Relaxed structures: YRh2PdGa4

Films of YRh2PdGa4 with (11-20) faces were cut to different thicknesses. Each has the bulk's composition, and bare surfaces. Indices refer to the conventional cell of the ordered crystal (R-3m). The in-plane lattice was held at the bulk's, and all atoms relaxed.

The (11-20) surface of YRh2PdGa4 (R-3m), 4.2 Å film, relaxed in r2SCAN:
16
Lattice="8.9219 0.0354 0 -2.0227 7.0215 0 0 0 15.1044" pbc="T T F"
Ga 6.92 0.526 6.167
Ga -0.021 6.531 6.167
Pd 4.461 0.018 6.317
Ga 4.445 2.646 6.434
Ga 2.455 4.41 6.434
Y -1.011 3.511 6.837
Rh 1.983 1.849 6.918
Rh 4.916 5.208 6.918
Rh 5.928 1.697 8.186
Rh 0.972 5.36 8.186
Y 0 0 8.267
Ga 3.466 0.9 8.67
Ga 3.433 6.157 8.67
Pd 3.45 3.528 8.788
Ga 0.99 3.02 8.937
Ga 5.909 4.037 8.937

The (11-20) surface of YRh2PdGa4 (R-3m), 4.2 Å film, relaxed in PBEsol:
16
Lattice="8.7788 0.0002 0 -2.0179 7.0049 0 0 0 15.1044" pbc="T T F"
Ga 6.848 0.484 6.153
Ga -0.087 6.521 6.153
Pd 4.389 0 6.343
Ga 4.384 2.61 6.433
Ga 2.377 4.395 6.433
Y -1.009 3.502 6.809
Rh 1.902 1.854 6.909
Rh 4.859 5.151 6.909
Rh 5.868 1.648 8.196
Rh 0.893 5.357 8.196
Y 0 0 8.296
Ga 3.386 0.892 8.671
Ga 3.375 6.113 8.671
Pd 3.38 3.503 8.761
Ga 0.922 3.019 8.951
Ga 5.839 3.986 8.951

The (11-20) surface of YRh2PdGa4 (R-3m), 6.3 Å film, relaxed in r2SCAN:
24
Lattice="8.9219 0.0354 0 -2.0227 7.0215 0 0 0 17.2088" pbc="T T F"
Ga 6.925 0.508 6.314
Ga -0.025 6.549 6.314
Ga 4.77 2.563 6.477
Ga 2.129 4.494 6.477
Pd 4.461 0.018 6.586
Rh 2.276 1.964 6.624
Rh 4.624 5.093 6.624
Y -1.011 3.511 6.684
Y 0 0 8.604
Ga 3.142 0.798 8.604
Rh 6.612 1.748 8.604
Ga 1.025 2.823 8.604
Pd 3.45 3.528 8.604
Ga 5.874 4.233 8.604
Rh 0.287 5.308 8.604
Ga 3.757 6.259 8.604
Y -1.011 3.511 10.525
Pd 4.461 0.018 10.623
Rh 2.276 1.964 10.584
Rh 4.624 5.093 10.584
Ga 4.77 2.563 10.732
Ga 2.129 4.494 10.732
Ga 6.925 0.508 10.895
Ga -0.025 6.549 10.895

The (11-20) surface of YRh2PdGa4 (R-3m), 6.3 Å film, relaxed in PBEsol:
24
Lattice="8.7788 0.0002 0 -2.0179 7.0049 0 0 0 17.2088" pbc="T T F"
Ga 6.856 0.496 6.297
Ga -0.095 6.509 6.297
Ga 4.68 2.539 6.476
Ga 2.081 4.466 6.476
Pd 4.389 0 6.573
Rh 2.187 1.933 6.64
Rh 4.573 5.072 6.64
Y -1.009 3.502 6.651
Y 0 0 8.604
Ga 3.131 0.8 8.604
Rh 6.473 1.716 8.604
Ga 0.948 2.805 8.604
Pd 3.38 3.503 8.604
Ga 5.813 4.201 8.604
Rh 0.288 5.289 8.604
Ga 3.63 6.205 8.604
Pd 4.389 0 10.636
Rh 2.187 1.933 10.569
Y -1.009 3.502 10.558
Rh 4.573 5.072 10.569
Ga 4.68 2.539 10.733
Ga 2.081 4.466 10.733
Ga 6.856 0.496 10.912
Ga -0.095 6.509 10.912

The (11-20) surface of YRh2PdGa4 (R-3m), 8.4 Å film, relaxed in r2SCAN:
32
Lattice="8.9219 0.0354 0 -2.0227 7.0215 0 0 0 19.3132" pbc="T T F"
Ga 6.91 0.608 6.346
Ga -0.011 6.449 6.346
Ga 4.657 2.602 6.371
Ga 2.242 4.454 6.371
Pd 4.461 0.018 6.51
Rh 2.224 1.909 6.612
Rh 4.675 5.148 6.612
Y -1.011 3.511 6.701
Y 0 0 8.572
Ga 3.243 0.902 8.595
Rh 5.828 1.727 8.631
Ga 0.991 2.783 8.617
Ga 5.908 4.274 8.617
Rh 1.071 5.33 8.631
Ga 3.656 6.155 8.595
Pd 3.45 3.528 8.667
Pd 4.461 0.018 10.646
Ga 6.919 0.764 10.697
Rh 2.083 1.819 10.682
Ga 4.668 2.644 10.718
Y -1.011 3.511 10.742
Ga 2.231 4.413 10.718
Rh 4.816 5.238 10.682
Ga -0.02 6.293 10.697
Y 0 0 12.613
Rh 5.686 1.637 12.701
Rh 1.213 5.42 12.701
Pd 3.45 3.528 12.803
Ga 3.254 0.944 12.942
Ga 3.646 6.113 12.942
Ga 1 2.938 12.967
Ga 5.899 4.119 12.967

The (11-20) surface of YRh2PdGa4 (R-3m), 8.4 Å film, relaxed in PBEsol:
32
Lattice="8.7788 0.0002 0 -2.0179 7.0049 0 0 0 19.3132" pbc="T T F"
Ga 6.839 0.579 6.326
Ga -0.078 6.426 6.326
Ga 4.572 2.577 6.371
Ga 2.189 4.428 6.371
Pd 4.389 0 6.522
Rh 2.14 1.89 6.633
Rh 4.621 5.115 6.633
Y -1.009 3.502 6.708
Y 0 0 8.549
Ga 3.178 0.885 8.604
Rh 5.732 1.703 8.613
Ga 0.927 2.76 8.649
Ga 5.834 4.245 8.649
Rh 1.029 5.302 8.613
Ga 3.583 6.12 8.604
Pd 3.38 3.503 8.659
Pd 4.389 0 10.654
Ga 6.843 0.743 10.665
Rh 2.038 1.8 10.7
Ga 4.592 2.618 10.709
Ga 2.169 4.387 10.709
Rh 4.723 5.205 10.7
Ga -0.082 6.262 10.665
Y -1.009 3.502 10.764
Y 0 0 12.606
Rh 5.63 1.613 12.68
Rh 1.131 5.392 12.68
Pd 3.38 3.503 12.792
Ga 3.198 0.925 12.942
Ga 3.563 6.08 12.942
Ga 0.931 2.924 12.988
Ga 5.83 4.081 12.988

The (11-20) surface of YRh2PdGa4 (R-3m), 10.5 Å film, relaxed in r2SCAN:
40
Lattice="8.9219 0.0354 0 -2.0227 7.0215 0 0 0 21.4176" pbc="T T F"
Ga 6.904 0.607 6.296
Ga -0.005 6.45 6.296
Ga 4.679 2.597 6.389
Ga 2.22 4.459 6.389
Pd 4.461 0.018 6.496
Rh 2.242 1.908 6.613
Rh 4.657 5.149 6.613
Y -1.011 3.511 6.713
Y 0 0 8.486
Ga 3.286 0.906 8.583
Ga 1.005 2.786 8.615
Ga 5.894 4.271 8.615
Ga 3.613 6.151 8.583
Rh 5.875 1.706 8.662
Pd 3.45 3.528 8.683
Rh 1.024 5.351 8.662
Pd 4.461 0.018 10.709
Ga 7.008 0.714 10.709
Rh 2.157 1.831 10.709
Ga 4.748 2.628 10.709
Y -1.011 3.511 10.709
Ga 2.152 4.429 10.709
Rh 4.742 5.226 10.709
Ga -0.109 6.343 10.709
Pd 3.45 3.528 12.735
Ga 3.286 0.906 12.835
Rh 5.875 1.706 12.755
Ga 1.005 2.786 12.803
Ga 5.894 4.271 12.803
Rh 1.024 5.351 12.755
Ga 3.613 6.151 12.835
Y 0 0 12.932
Y -1.011 3.511 14.704
Rh 2.242 1.908 14.804
Rh 4.657 5.149 14.804
Pd 4.461 0.018 14.921
Ga 4.679 2.597 15.028
Ga 2.22 4.459 15.028
Ga 6.904 0.607 15.122
Ga -0.005 6.45 15.122

The (11-20) surface of YRh2PdGa4 (R-3m), 10.5 Å film, relaxed in PBEsol:
40
Lattice="8.7788 0.0002 0 -2.0179 7.0049 0 0 0 21.4176" pbc="T T F"
Ga 6.834 0.578 6.291
Ga -0.073 6.427 6.291
Ga 4.597 2.573 6.394
Ga 2.164 4.432 6.394
Pd 4.389 0 6.508
Rh 2.163 1.889 6.631
Rh 4.598 5.116 6.631
Y -1.009 3.502 6.709
Y 0 0 8.494
Ga 3.218 0.886 8.591
Ga 0.941 2.767 8.632
Ga 5.82 4.238 8.632
Ga 3.543 6.119 8.591
Rh 5.785 1.677 8.652
Pd 3.38 3.503 8.681
Rh 0.976 5.328 8.652
Pd 4.389 0 10.709
Ga 6.928 0.698 10.709
Rh 2.108 1.818 10.709
Ga 4.67 2.597 10.709
Y -1.009 3.502 10.709
Ga 2.091 4.408 10.709
Rh 4.652 5.187 10.709
Ga -0.167 6.307 10.709
Pd 3.38 3.503 12.737
Ga 3.218 0.886 12.826
Rh 5.785 1.677 12.766
Ga 0.941 2.767 12.786
Ga 5.82 4.238 12.786
Rh 0.976 5.328 12.766
Ga 3.543 6.119 12.826
Y 0 0 12.924
Y -1.009 3.502 14.708
Rh 2.163 1.889 14.786
Rh 4.598 5.116 14.786
Pd 4.389 0 14.909
Ga 4.597 2.573 15.024
Ga 2.164 4.432 15.024
Ga 6.834 0.578 15.127
Ga -0.073 6.427 15.127
